Computed properties of Ga3InP3Sb (Amm2)

Ga3InP3Sb was built from Ga3AlAs3Sb (Amm2; itself made from GaAs by substitution) by replacing As by P, then replacing Al by In.

Structure relaxed by r2SCAN in our DFT code. Relaxed separately: the hybrid HSE06 (our DFT code) and PBEsol (our DFT code).

Computing times, on virtual CPUs of a shared AMD EPYC server
Method | k-points | One run
r2SCAN (our DFT code) | 10×6×6 | 2.3 min on 1 CPU
r2SCAN (VASP) | 10×6×6 | not given
PBEsol (our DFT code) | 10×6×6 | 99 s on 1 CPU
rSCAN (GPAW) | 10×6×6 | not given
mTASK (VASP) | 10×6×6 | not given
B1WC (VASP) | 4×3×3 | not given
HSE06 (our DFT code) | 10×6×6 | 95 s on 8 CPUs
One run is the wall time to compute the 8-atom cell from scratch, at fixed geometry with those k-points, plus any analysis of its bands, orbitals and charges, which differs between methods. Semilocal runs correct the energies, forces and stresses of B1WC (VASP) for a coarse k-mesh, and a single run's time leaves them out.

Spin-orbit coupling is left out of the properties listed below, though the crystal holds Sb. The formation energy's elemental references include orthorhombic P. The hardness isn't simulated, but is estimated as 0.151 times the shear modulus, by Teter's empirical rule. In tests on known covalent crystals, that was typically within 20% of the measured hardness, and at times 50% off. It leaves out the hardening of real samples by alloying, dopants and other defects.

The crystal is orthorhombic (Amm2). Its primitive cell in extended XYZ format, in Å:
8
Lattice="4.0441 0 0 0 4.0583 5.7505 0 -4.0583 5.7505" pbc="T T T"
In 2.022 0 0.01
Ga 0 1.917 2.945
Ga 2.022 0 5.584
Ga 0 -1.917 2.945
P 2.022 -1.95 4.257
P 0 0 1.565
P 2.022 1.95 4.257
Sb 0 0 7.19

At 0 K, r2SCAN finds no imaginary vibration at the zone centre.

Property | r2SCAN | HSE06 | PBEsol
Band gap (eV) | 0.70 | 1.02 | 0.29
Formation energy (eV/atom) | −0.380 | −0.371 | −0.257
Volume per atom (Å³) | 23.59 | 23.67 | 23.35
Bulk modulus (GPa) | n/a | n/a | 70
Vickers hardness estimate (GPa) | n/a | n/a | 6.0

In r2SCAN the gap is direct; the valence edge is mainly Sb p and P p; the conduction edge is mainly P s and Ga s. Local-orbital vdW-DF2 in the program SIESTA disagrees on the volume per atom, giving 26.80 Å³. mTASK in the program VASP disagrees on the band gap, giving 1.35 eV.